Relaxed structures: ZrVSi2

Shear strain was applied to ZrVSi2 between [001] and [010]. The strain is the decrease of the right angle between them, in hundredths of a radian. Indices refer to the conventional cell of the ordered crystal (Pmn21). Only the atoms relaxed in the strained cells.

ZrVSi2 (Pmn21), +1.8% shear strain between [001] and [010], relaxed in LDA (GPAW):
{"group": "Pm", "cell": {"a": 5.024, "b": 3.664, "c": 6.41, "beta": 91.03}, "sites": [["Si", "1a", 0.6425, 0, 0.266], ["Si", "1a", 0.8563, 0, 0.8214], ["Si", "1b", 0.1431, 0.5, 0.7344], ["Si", "1b", 0.353, 0.5, 0.1785], ["V", "1a", 0.3752, 0, 0.9241], ["V", "1b", 0.8706, 0.5, 0.0749], ["Zr", "1a", 0.1306, 0, 0.4253], ["Zr", "1b", 0.6286, 0.5, 0.5754]]}

ZrVSi2 (Pmn21), +3.6% shear strain between [001] and [010], relaxed in LDA (GPAW):
{"group": "Pm", "cell": {"a": 5.024, "b": 3.664, "c": 6.411, "beta": 92.06}, "sites": [["Si", "1a", 0.642, 0, 0.2665], ["Si", "1a", 0.8582, 0, 0.8216], ["Si", "1b", 0.1434, 0.5, 0.7344], ["Si", "1b", 0.3515, 0.5, 0.1783], ["V", "1a", 0.3776, 0, 0.9234], ["V", "1b", 0.8682, 0.5, 0.0746], ["Zr", "1a", 0.1316, 0, 0.4255], ["Zr", "1b", 0.6275, 0.5, 0.5758]]}

ZrVSi2 (Pmn21), +5.4% shear strain between [001] and [010], relaxed in LDA (GPAW):
{"group": "Pm", "cell": {"a": 5.025, "b": 3.664, "c": 6.412, "beta": 93.09}, "sites": [["Si", "1a", 0.6415, 0, 0.2672], ["Si", "1a", 0.8601, 0, 0.8218], ["Si", "1b", 0.1436, 0.5, 0.7341], ["Si", "1b", 0.3502, 0.5, 0.1779], ["V", "1a", 0.3801, 0, 0.9225], ["V", "1b", 0.8655, 0.5, 0.0744], ["Zr", "1a", 0.1325, 0, 0.4257], ["Zr", "1b", 0.6265, 0.5, 0.5764]]}
